Monoclinic WMoP3Bi from first principles

WMoP3Bi was modelled from WMoP3As (Cm; itself made from WP2 by substitution) by replacing As by Bi.

VASP relaxed the cell in r2SCAN, with PBE PAW potentials (P, Mo_sv, W_sv, Bi_d), a 520 eV cutoff, Gaussian smearing of 0.1 eV. A copy was also relaxed with PBEsol (Quantum ESPRESSO) and the machine-learned potential PET-MAD-S 1.6.

Computing times, on virtual CPUs of a shared Intel Xeon server
Method | k-points | One run
r2SCAN (VASP) | 12×12×7 | not given
r2SCAN (GPAW) | 12×12×7 | 5.1 min on 8 CPUs
PBEsol (Quantum ESPRESSO) | 12×12×7 | not given
TPSS (VASP) | 12×12×7 | not given
PET-MAD-S 1.6 | n/a | under 1 s on 1 CPU
One run is the wall time to compute the 6-atom cell from scratch, at fixed geometry with those k-points, plus any analysis of its bands, orbitals and charges, which differs between methods.

The formation energy's elemental references include orthorhombic P. The density of states is a broadened average over interpolated bands, and can be 20% or more from the value at the Fermi level itself. The k-mesh alone can make changes of about 3% in the density of states, so its trend here is hardly resolved.

{"space_group": "Cm (No. 8)", "abc_angstrom": [11.895, 3.249, 5.299], "angles": [90, 92.81, 90], "sites": [["P", "2a", 0.9435, 0, 0.6432], ["P", "2a", 0.0662, 0, 0.1138], ["P", "2a", 0.1926, 0, 0.8004], ["Bi", "2a", 0.7923, 0, 0.2935], ["Mo", "2a", 0.5863, 0, 0.507], ["W", "2a", 0.4191, 0, 0.9761]]}

Method | Formation energy (eV/atom) | Volume per atom (Å³) | Bulk modulus (GPa) | Density of states at E_F (states/eV per atom)
r2SCAN | −0.090 | 17.04 | n/a | 0.17
PBEsol | −0.172 | 16.64 | n/a | 0.20
PET-MAD-S 1.6 | −0.099 | 17.06 | 147 | n/a

It has no band gap in r2SCAN, and the states at the Fermi level are mainly Mo d and W d. Local-orbital BLYP in the program SIESTA disagrees on the volume per atom, giving 18.55 Å³.

At 0 K, PET-MAD-S 1.6 finds no imaginary vibration in a supercell of 48 atoms.